Trigonal PtNi2Si3 from first principles

The starting structure is that of NiSi2 (Fm-3m), with 1/4 of the Si replaced by Pt in one ordered arrangement.

How was it computed?
We optimised the atoms and lattice with plane-wave r2SCAN in our DFT code, keeping the symmetry. We then ran the hybrid HSE06 (our DFT code) on the result. For comparison we relaxed it with PBEsol (our DFT code) and the machine-learned potential SevenNet-l3i5.

Computing times, on virtual CPUs of a shared AMD EPYC server
Method | k-points | One run
r2SCAN (our DFT code) | 12×12×12 | 1.8 min on 1 CPU
r2SCAN (VASP) | 12×12×12 | not given
PBEsol (our DFT code) | 12×12×12 | 63 s on 1 CPU
r2SCAN+rVV10 (our DFT code) | 12×12×12 | 3.3 min on 1 CPU
MS0 (VASP) | 12×12×12 | not given
HSE06 (our DFT code) | 11×11×11 | 53 s on 12 CPUs
HSE12 (our DFT code) | 11×11×11 | 69 s on 12 CPUs
SevenNet-l3i5 | n/a | under 1 s on 1 CPU
One run is the wall time to compute the 6-atom cell from scratch, at fixed geometry with those k-points, plus any analysis of its bands, orbitals and charges, which differs between methods.

The properties listed below are for a state with no moment on Ni. HSE06 tends to make a metal's bands too wide and its moments too large, so a GGA is often nearer to measurement. The density of states is a broadened average over interpolated bands, and can be 20% or more from the value at the Fermi level itself.

Where are the atoms?
{"space_group": "R3m (No. 160, hexagonal axes)", "abc_angstrom": [3.706, 3.706, 20.542], "angles": [90, 90, 120], "sites": [["Si", "3a", 0, 0, 0.6185], ["Si", "3a", 0, 0, 0.3782], ["Si", "3a", 0, 0, 0.1211], ["Ni", "3a", 0, 0, 0.0084], ["Ni", "3a", 0, 0, 0.487], ["Pt", "3a", 0, 0, 0.8867]]}

What does the calculation predict?
Formation energy (eV/atom): r2SCAN gives −0.391, PBEsol gives −0.459, SevenNet-l3i5 gives −0.436
Volume per atom (Å³): r2SCAN gives 13.57, PBEsol gives 13.49, SevenNet-l3i5 gives 13.89
Bulk modulus (GPa): PBEsol gives 178
Density of states at E_F (states/eV per atom): r2SCAN gives 0.40, HSE06 gives 0.33, PBEsol gives 0.42

It has no band gap in r2SCAN. It has none in HSE06 or HSE12 either.

What is known of its stability?
At 0 K, SevenNet-l3i5 finds a vibration that is very soft or unstable.